Tetragonal Zr9Co2As4 from first principles

The starting structure is that of Zr9Ni2P4 (P4/mbm), with Ni replaced by Co, and P replaced by As.

VASP relaxed the atoms and the lattice in PBE, with PBE PAW potentials (Co, As, Zr_sv), a 520 eV cutoff, Gaussian smearing of 0.1 eV and 2×2×7 k-points along the computed cell's own vectors. The spins are collinear and spin–orbit coupling is left out, so no moment has an orbital part. An atom's moment is the part within a sphere round it, so the atoms' moments needn't add up to the cell's.

Computing times, on virtual CPUs of a shared Intel Xeon server
Method | k-points | Work | Runs | Total CPU time
PBE (VASP) | 2×2×7 | 1 cell of 30 atoms, relaxed | 6 | 9.4 h
A total includes any relaxation, mostly from another method's geometry, and further runs for band edges, spin states, other properties or references, whose cells and meshes can differ.

The PBE formation energy is against the pure elements, each relaxed by the same method, and has no fitted corrections. In a test on known compounds, such values lay typically 0.05 eV per atom from measured enthalpies, and over 0.18 in one case of ten. It doesn't show whether the crystal is stable against other compounds.

The crystal is tetragonal, P4/mbm (No. 127), with a = 12.362 Å, c = 3.715 Å. These and the sites are of the conventional cell, and the computed one has 30 atoms.

Element | Site | Position | Spin moment in PBE (μB)
Co | 4g | 0.2468, 0.2532, 0 | 0.00
As | 8i | 0.2255, 0.0543, 0 | 0.00
Zr | 2a | 0, 0, 0 | 0.00
Zr | 8j | 0.1099, 0.1828, 1/2 | 0.00
Zr | 4g | 0.0950, 0.4050, 0 | 0.00
Zr | 4h | 0.3809, 0.1191, 1/2 | 0.00

Net spin moment of the 30-atom cell: PBE gives 0.00 μB
Formation energy: PBE gives −0.824 eV/atom
Volume: PBE gives 18.92 Å³ per atom

In PBE the state given has no atom with a moment of 0.1 μB or more, and no gap or one of under 0.1 eV. Its spins started with sizes of 2.5 μB on Co. The crystal was first relaxed from a start with parallel spins, and two other patterns of signs were then tried at that geometry. Both ended with much the same moments as the first. An order that wasn't tried may lie lower. The relaxation kept the symmetry of the atoms and their starting spins. Any distortions of under 0.02 Å were then averaged out.